Tetragonal Cd2GeSiAs4 from first principles

This crystal was derived from Cd2SnSiAs4 (I-42m) by replacing Sn by Ge.

How was it computed?
We optimised the atoms and lattice with plane-wave r2SCAN in VASP, keeping the symmetry. We then ran the hybrid HSE06 (VASP) on the result. For comparison we relaxed it with PBEsol (GPAW) and the machine-learned potential PET-MAD-S 1.6.

Computing times, on virtual CPUs of a shared Intel Xeon server
Method | k-points | One run
r2SCAN (VASP) | 10×10×10 | not given
PBEsol (GPAW) | 10×10×10 | 4.1 min on 4 CPUs
MS0 (VASP) | 10×10×10 | not given
HSE06 (VASP) | 8×8×8 | not given
PET-MAD-S 1.6 | n/a | under 1 s on 1 CPU
One run is the wall time to compute the 8-atom cell from scratch, at fixed geometry with those k-points, plus any analysis of its bands, orbitals and charges, which differs between methods. HSE06 (VASP) takes its exact exchange from every second k-point along each axis.

HSE06 tends to make a metal's bands too wide and its moments too large, so a GGA is often nearer to measurement. The density of states is a broadened average over interpolated bands, and can be 20% or more from the value at the Fermi level itself.

Where are the atoms?
The crystal is tetragonal, I-42m (No. 121), with a = 5.677 Å, c = 12.291 Å. Its sites are Si 2b (0, 0, 1/2); As 8i (0.258, 0.258, 0.1137); Cd 4d (0, 1/2, 1/4); Ge 2a (0, 0, 0).

What does the calculation predict?
Property | r2SCAN | HSE06 | PBEsol | PET-MAD-S 1.6
Formation energy (eV/atom) | −0.094 | n/a | −0.003 | −0.111
Volume per atom (Å³) | 24.76 | n/a | 24.48 | 24.77
Bulk modulus (GPa) | n/a | n/a | n/a | 62
Density of states at E_F (states/eV per atom) | 0.13 | 0.03 | 0.18 | n/a

It has no band gap in r2SCAN, and the states at the Fermi level are mainly As p. It has none in HSE06 either.

What is known of its stability?
At 0 K, PET-MAD-S 1.6 finds no imaginary vibration in a supercell of 64 atoms.